Relaxed structures: CdZn3Se2Te2

Superlattices of CdZn3Se2Te2 and CdZn3S2Te2 were built with (0001) interfaces. Each has n planes of Se and then n of S, and n was varied. Indices refer to the conventional cell of the ordered crystal (P3m1). Each stands free: its atoms and lattice relaxed, so the two kinds of layer share one in-plane lattice. The two pure crystals are given unstrained, in the same structure.

CdZn3SeSTe2 (P3m1), 2 + 2 superlattice, relaxed in LDA (Quantum ESPRESSO):
{"group": "P3m1", "cell": {"a": 4.09, "c": 27.368}, "sites": [["Cd", "1a", 0, 0, 0.1375], ["Cd", "1a", 0, 0, 0.629], ["S", "1a", 0, 0, 0.2277], ["S", "1a", 0, 0, 0.4645], ["Se", "1a", 0, 0, 0.7231], ["Se", "1a", 0, 0, 0.9684], ["Te", "1c", "2/3", "1/3", 0.0894], ["Te", "1c", "2/3", "1/3", 0.3445], ["Te", "1c", "2/3", "1/3", 0.5809], ["Te", "1c", "2/3", "1/3", 0.8446], ["Zn", "1a", 0, 0, 0.3807], ["Zn", "1a", 0, 0, 0.8805], ["Zn", "1c", "2/3", "1/3", 0.2493], ["Zn", "1c", "2/3", "1/3", 0.4858], ["Zn", "1c", "2/3", "1/3", 0.7496], ["Zn", "1c", "2/3", "1/3", 0.9946]]}

CdZn3SeSTe2 (P3m1), 3 + 3 superlattice, relaxed in LDA (Quantum ESPRESSO):
{"group": "P3m1", "cell": {"a": 4.092, "c": 41.032}, "sites": [["Cd", "1a", 0, 0, 0.0931], ["Cd", "1a", 0, 0, 0.4208], ["Cd", "1a", 0, 0, 0.754], ["S", "1a", 0, 0, 0.1533], ["S", "1a", 0, 0, 0.3112], ["S", "1a", 0, 0, 0.481], ["Se", "1a", 0, 0, 0.6413], ["Se", "1a", 0, 0, 0.8167], ["Se", "1a", 0, 0, 0.9803], ["Te", "1c", "2/3", "1/3", 0.061], ["Te", "1c", "2/3", "1/3", 0.2312], ["Te", "1c", "2/3", "1/3", 0.3887], ["Te", "1c", "2/3", "1/3", 0.5589], ["Te", "1c", "2/3", "1/3", 0.722], ["Te", "1c", "2/3", "1/3", 0.8978], ["Zn", "1a", 0, 0, 0.2553], ["Zn", "1a", 0, 0, 0.5826], ["Zn", "1a", 0, 0, 0.9216], ["Zn", "1c", "2/3", "1/3", 0.1677], ["Zn", "1c", "2/3", "1/3", 0.3254], ["Zn", "1c", "2/3", "1/3", 0.4953], ["Zn", "1c", "2/3", "1/3", 0.6587], ["Zn", "1c", "2/3", "1/3", 0.8343], ["Zn", "1c", "2/3", "1/3", 0.9978]]}

CdZn3S2Te2 (P3m1), relaxed in LDA (Quantum ESPRESSO):
{"group": "P3m1", "cell": {"a": 4.038, "c": 13.562}, "sites": [["Cd", "1a", 0, 0, 0.2696], ["S", "1a", 0, 0, 0.4515], ["S", "1a", 0, 0, 0.9328], ["Te", "1c", "2/3", "1/3", 0.1692], ["Te", "1c", "2/3", "1/3", 0.6886], ["Zn", "1a", 0, 0, 0.764], ["Zn", "1c", "2/3", "1/3", 0.4967], ["Zn", "1c", "2/3", "1/3", 0.9776]]}
